Relaxed structures: CaBe2As2

One point defect at a time was put into CaBe2As2: As vacancy; Ca interstitial. The perfect cell has 45 atoms. Its lattice was held, and the atoms relaxed.

CaBe2As2 (P-3m1), relaxed in r2SCAN (VASP):
{"group": "P-3m1", "cell": {"a": 3.879, "c": 6.798}, "sites": [["As", "2d", "1/3", "2/3", 0.2811], ["Be", "2d", "1/3", "2/3", 0.6237], ["Ca", "1a", 0, 0, 0]]}

A neutral As vacancy in CaBe2As2 (P-3m1), 45-atom cell, spin-polarized, relaxed in r2SCAN (VASP):
{"group": "R3m", "cell": {"a": 11.637, "c": 20.395}, "sites": [["As", "3a", 0, 0, 0.3164], ["As", "3a", 0, 0, 0.9827], ["As", "9b", 0.218, 0.109, 0.793], ["As", "9b", 0.2215, 0.1107, 0.4622], ["As", "9b", 0.2221, 0.111, 0.1289], ["As", "18c", 0.001, 0.3339, 0.6495], ["Be", "3a", 0, 0, 0.0973], ["Be", "3a", 0, 0, 0.4306], ["Be", "3a", 0, 0, 0.7512], ["Be", "9b", 0.216, 0.432, 0.35], ["Be", "9b", 0.2212, 0.1106, 0.015], ["Be", "9b", 0.2216, 0.1108, 0.3481], ["Be", "18c", 0.0005, 0.3336, 0.7637], ["Ca", "9b", 0.1099, 0.555, 0.8891], ["Ca", "9b", 0.1108, 0.2216, 0.8884], ["Ca", "9b", 0.111, 0.2221, 0.5564]]}

A neutral As vacancy in CaBe2As2 (P-3m1), 45-atom cell, spin-polarized, relaxed in PBE (GPAW):
{"group": "R3m", "cell": {"a": 11.672, "c": 20.474}, "sites": [["As", "3a", 0, 0, 0.3165], ["As", "3a", 0, 0, 0.983], ["As", "9b", 0.2171, 0.1086, 0.7929], ["As", "9b", 0.2215, 0.1108, 0.462], ["As", "9b", 0.2221, 0.1111, 0.1288], ["As", "18c", 0.0012, 0.3336, 0.6497], ["Be", "3a", 0, 0, 0.0978], ["Be", "3a", 0, 0, 0.431], ["Be", "3a", 0, 0, 0.7494], ["Be", "9b", 0.2165, 0.433, 0.3501], ["Be", "9b", 0.2212, 0.1106, 0.0148], ["Be", "9b", 0.2215, 0.1107, 0.3477], ["Be", "18c", 0.0005, 0.3333, 0.7641], ["Ca", "9b", 0.1099, 0.555, 0.8891], ["Ca", "9b", 0.1109, 0.2217, 0.8886], ["Ca", "9b", 0.1111, 0.2221, 0.556]]}

A neutral Ca interstitial in CaBe2As2 (P-3m1), 45-atom cell, relaxed in r2SCAN (VASP):
{"group": "R-3m", "cell": {"a": 11.637, "c": 20.395}, "sites": [["As", "18h", 0.1017, 0.5509, 0.2379], ["As", "18h", 0.1074, 0.2148, 0.2425], ["As", "18h", 0.1106, 0.2213, 0.9053], ["Be", "18h", 0.0882, 0.5441, 0.1211], ["Be", "18h", 0.1079, 0.2159, 0.1269], ["Be", "18h", 0.1097, 0.5549, 0.4578], ["Ca", "3a", 0, 0, 0], ["Ca", "3b", 0, 0, 0.5], ["Ca", "6c", 0, 0, 0.3352], ["Ca", "18f", 0, 0.3314, 0]]}

A neutral Ca interstitial in CaBe2As2 (P-3m1), 45-atom cell, relaxed in PBE (GPAW):
{"group": "R-3m", "cell": {"a": 11.672, "c": 20.474}, "sites": [["As", "18h", 0.1013, 0.5506, 0.2377], ["As", "18h", 0.1072, 0.2144, 0.2426], ["As", "18h", 0.1106, 0.2213, 0.9051], ["Be", "18h", 0.0892, 0.5446, 0.1203], ["Be", "18h", 0.1078, 0.2157, 0.1272], ["Be", "18h", 0.1097, 0.5549, 0.4575], ["Ca", "3a", 0, 0, 0], ["Ca", "3b", 0, 0, 0.5], ["Ca", "6c", 0, 0, 0.3356], ["Ca", "18f", 0, 0.3315, 0]]}
